SnGePb8 (Imm2)

SnGePb8 was built from SnGeSi8 (Imm2; itself made from Si by substitution) by replacing Si by Pb.

The geometry is from r2SCAN (VASP, 500 eV cutoff) under symmetry constraints. Values from PBEsol (VASP), the machine-learned potential PET-OMat-S and revTPSS (VASP) follow a separate relaxation.

Computing times, on virtual CPUs of a shared Intel Xeon server
Method | k-points | One run
r2SCAN (VASP) | 6×6×6 | 2.6 min on 12 CPUs
PBEsol (VASP) | 6×6×6 | 3.7 min on 6 CPUs
MGGAC (VASP) | 6×6×6 | 4.5 min on 6 CPUs
revTPSS (VASP) | 6×6×6 | 3.9 min on 4 CPUs
HSE06 (VASP) | 4×4×4 | 50 min on 16 CPUs
PET-OMat-S | n/a | under 1 s on 1 CPU
One run is the wall time to compute the 10-atom cell from scratch, at fixed geometry with those k-points, plus any analysis of its bands, orbitals and charges, which differs between methods.

A machine-learned potential finds that this structure, once disturbed, distorts and gains at least 180 meV per atom. The density of states is a broadened average over interpolated bands, and can be 20% or more from the value at the Fermi level itself.

The crystal is orthorhombic (Imm2). Its primitive cell in extended XYZ format, in Å:
10
Lattice="0 -4.7816 0 0 0 4.798 -17.1096 -2.3908 -2.399" pbc="T T T"
Pb -3.566 -4.782 0
Pb -8.745 -2.391 0
Pb -6.945 -2.391 2.399
Pb -11.704 -4.782 2.399
Pb -15.279 -2.391 0
Pb -13.513 -2.391 2.399
Pb -1.765 -2.391 0
Pb -17.096 -4.782 0
Ge -10.224 -4.782 0
Sn -5.265 -4.782 2.399

At 0 K, PET-OMat-S finds a vibration that is very soft or unstable. In r2SCAN it is unstable against its elements.

Property | r2SCAN | PBEsol | PET-OMat-S | revTPSS
Formation energy (eV/atom) | 0.184 | 0.294 | 0.265 | 0.381
Volume per atom (Å³) | 39.25 | 38.56 | 40.62 | 39.04
Density of states at E_F (states/eV per atom) | 0.23 | 0.25 | n/a | 0.25

It has no band gap in r2SCAN, and the states at the Fermi level are mainly Pb p.